Relaxed structures: HfTiAuCu

The amount of Co in HfTiAuCu was varied, by putting it in place of one Cu atom in cells of 32 and 16 atoms. In each cell the atoms and the lattice relaxed.

HfTiAuCu (P4mm), relaxed in PBEsol:
{"group": "P4mm", "cell": {"a": 3.276, "c": 6.095}, "sites": [["Au", "1a", 0, 0, 0.5255], ["Cu", "1b", 0.5, 0.5, 0.7592], ["Hf", "1a", 0, 0, 0.9998], ["Ti", "1b", 0.5, 0.5, 0.2914]]}

HfTiAuCu (P4mm), relaxed in HSE06:
{"group": "P4mm", "cell": {"a": 3.295, "c": 6.208}, "sites": [["Au", "1a", 0, 0, 0.5259], ["Cu", "1b", 0.5, 0.5, 0.7564], ["Hf", "1a", 0, 0, 0.002], ["Ti", "1b", 0.5, 0.5, 0.2915]]}

Co substituting for Cu in HfTiAuCu (P4mm), 12.5% Co, relaxed in r2SCAN:
{"group": "I4mm", "cell": {"a": 9.318, "c": 12.286}, "sites": [["Au", "8d", 0, 0.2508, 0.7373], ["Au", "8d", 0, 0.2514, 0.2377], ["Co", "2a", 0, 0, 0.6046], ["Cu", "2a", 0, 0, 0.1224], ["Cu", "4b", 0, 0.5, 0.1193], ["Cu", "8c", 0.25, 0.25, 0.6208], ["Hf", "8d", 0, 0.2441, 0.502], ["Hf", "8d", 0, 0.2488, 0.0009], ["Ti", "2a", 0, 0, 0.354], ["Ti", "2a", 0, 0, 0.8509], ["Ti", "4b", 0, 0.5, 0.3567], ["Ti", "8c", 0.2492, 0.2492, 0.8544]]}

Co substituting for Cu in HfTiAuCu (P4mm), 12.5% Co, relaxed in PBEsol:
{"group": "I4mm", "cell": {"a": 9.248, "c": 12.193}, "sites": [["Au", "8d", 0, 0.2507, 0.7372], ["Au", "8d", 0, 0.2514, 0.2378], ["Co", "2a", 0, 0, 0.6054], ["Cu", "2a", 0, 0, 0.1226], ["Cu", "4b", 0, 0.5, 0.1195], ["Cu", "8c", 0.2499, 0.2499, 0.121], ["Hf", "8d", 0, 0.2446, 0.5016], ["Hf", "8d", 0, 0.2487, 0.0005], ["Ti", "2a", 0, 0, 0.3544], ["Ti", "2a", 0, 0, 0.8508], ["Ti", "4b", 0, 0.5, 0.3569], ["Ti", "8c", 0.2492, 0.2492, 0.8546]]}

Co substituting for Cu in HfTiAuCu (P4mm), 12.5% Co, relaxed in HSE06:
{"group": "I4mm", "cell": {"a": 9.312, "c": 12.385}, "sites": [["Au", "8d", 0, 0.2504, 0.7375], ["Au", "8d", 0, 0.2516, 0.2374], ["Co", "2a", 0, 0, 0.6032], ["Cu", "2a", 0, 0, 0.1237], ["Cu", "4b", 0, 0.5, 0.1206], ["Cu", "8c", 0.2496, 0.2496, 0.6224], ["Hf", "8d", 0, 0.2429, 0.5012], ["Hf", "8d", 0, 0.2489, 0.9996], ["Ti", "2a", 0, 0, 0.3536], ["Ti", "2a", 0, 0, 0.8512], ["Ti", "4b", 0, 0.5, 0.3566], ["Ti", "8c", 0.2494, 0.2494, 0.8546]]}

Co substituting for Cu in HfTiAuCu (P4mm), 25% Co, relaxed in r2SCAN:
{"group": "I4mm", "cell": {"a": 6.58, "c": 12.277}, "sites": [["Au", "8c", 0.2488, 0.2488, 0.5118], ["Co", "2a", 0, 0, 0.6455], ["Cu", "2a", 0, 0, 0.1308], ["Cu", "4b", 0, 0.5, 0.1287], ["Hf", "8c", 0.2438, 0.2438, 0.7474], ["Ti", "2a", 0, 0, 0.3933], ["Ti", "2a", 0, 0, 0.8965], ["Ti", "4b", 0, 0.5, 0.3956]]}

Co substituting for Cu in HfTiAuCu (P4mm), 25% Co, relaxed in PBEsol:
{"group": "I4mm", "cell": {"a": 6.527, "c": 12.194}, "sites": [["Au", "8c", 0.2486, 0.2486, 0.5119], ["Co", "2a", 0, 0, 0.6447], ["Cu", "2a", 0, 0, 0.1304], ["Cu", "4b", 0, 0.5, 0.1286], ["Hf", "8c", 0.2442, 0.2442, 0.7478], ["Ti", "2a", 0, 0, 0.3932], ["Ti", "2a", 0, 0, 0.8963], ["Ti", "4b", 0, 0.5, 0.3955]]}

Co substituting for Cu in HfTiAuCu (P4mm), 25% Co, relaxed in HSE06:
{"group": "I4mm", "cell": {"a": 6.578, "c": 12.371}, "sites": [["Au", "8c", 0.2478, 0.2478, 0.5118], ["Co", "2a", 0, 0, 0.6481], ["Cu", "2a", 0, 0, 0.1296], ["Cu", "4b", 0, 0.5, 0.1268], ["Hf", "8c", 0.2423, 0.2423, 0.748], ["Ti", "2a", 0, 0, 0.393], ["Ti", "2a", 0, 0, 0.8974], ["Ti", "4b", 0, 0.5, 0.3953]]}
